Relaxed structures: Bi4SSeTe4

Hydrostatic pressure was applied to Bi4SSeTe4. The atoms and the lattice relaxed at each pressure.

Bi4SSeTe4 (C2/m), at 2 GPa, relaxed in PBE+D3(BJ) (VASP):
{"group": "C2/m", "cell": {"a": 19.45, "b": 4.224, "c": 7.314, "beta": 97.2}, "sites": [["Bi", "4i", 0.09, 0.5, 0.1917], ["Bi", "4i", 0.0919, 0, 0.7023], ["S", "2a", 0, 0, 0], ["Se", "2d", 0, 0.5, 0.5], ["Te", "4i", 0.1819, 0, 0.3935], ["Te", "4i", 0.1854, 0.5, 0.8953]]}

Bi4SSeTe4 (C2/m), at 4 GPa, relaxed in PBE+D3(BJ) (VASP):
{"group": "C2/m", "cell": {"a": 19.193, "b": 4.18, "c": 7.237, "beta": 97.21}, "sites": [["Bi", "4i", 0.0905, 0.5, 0.1915], ["Bi", "4i", 0.0923, 0, 0.7025], ["S", "2a", 0, 0, 0], ["Se", "2d", 0, 0.5, 0.5], ["Te", "4i", 0.1838, 0, 0.3943], ["Te", "4i", 0.1873, 0.5, 0.8956]]}

Bi4SSeTe4 (C2/m), at 6 GPa, relaxed in PBE+D3(BJ) (VASP):
{"group": "C2/m", "cell": {"a": 19.016, "b": 4.139, "c": 7.165, "beta": 97.21}, "sites": [["Bi", "4i", 0.0908, 0.5, 0.1914], ["Bi", "4i", 0.0925, 0, 0.7028], ["S", "2a", 0, 0, 0], ["Se", "2d", 0, 0.5, 0.5], ["Te", "4i", 0.1851, 0, 0.395], ["Te", "4i", 0.1886, 0.5, 0.8957]]}

Bi4SSeTe4 (C2/m), at 8 GPa, relaxed in PBE+D3(BJ) (VASP):
{"group": "C2/m", "cell": {"a": 18.89, "b": 4.099, "c": 7.098, "beta": 97.18}, "sites": [["Bi", "4i", 0.091, 0.5, 0.1913], ["Bi", "4i", 0.0925, 0, 0.7031], ["S", "2a", 0, 0, 0], ["Se", "2d", 0, 0.5, 0.5], ["Te", "4i", 0.1861, 0, 0.3955], ["Te", "4i", 0.1896, 0.5, 0.8958]]}
